Relaxed structures: TiCoCuAl

In TiCoCuAl, every Al atom was replaced by Ni, Ag or Pt. Each began in the structure of TiCoCuAl, and the atoms and the lattice relaxed within its symmetry.

TiCoCuNi (P4mm), spin-polarized, unstable to distortion according to a learned potential, relaxed in PBEsol (VASP):
{"group": "P4mm", "cell": {"a": 3.033, "c": 5.134}, "sites": [["Co", "1b", 0.5, 0.5, 0.7566], ["Cu", "1b", 0.5, 0.5, 0.2691], ["Ni", "1a", 0, 0, 0.4918], ["Ti", "1a", 0, 0, 0.9824]]}

TiCoCuPt (P4mm), unstable to distortion according to a learned potential, relaxed in PBEsol (VASP):
{"group": "P4mm", "cell": {"a": 3.097, "c": 5.412}, "sites": [["Co", "1b", 0.5, 0.5, 0.7788], ["Cu", "1b", 0.5, 0.5, 0.2464], ["Pt", "1a", 0, 0, 0.4926], ["Ti", "1a", 0, 0, 0.9822]]}

TiCoCuNi (P4mm), held on the lattice of TiCoCuAl, spin-polarized, relaxed in PBEsol (VASP):
{"group": "P4mm", "cell": {"a": 2.806, "c": 6.431}, "sites": [["Co", "1b", 0.5, 0.5, 0.7409], ["Cu", "1b", 0.5, 0.5, 0.2744], ["Ni", "1a", 0, 0, 0.5078], ["Ti", "1a", 0, 0, 0.9769]]}
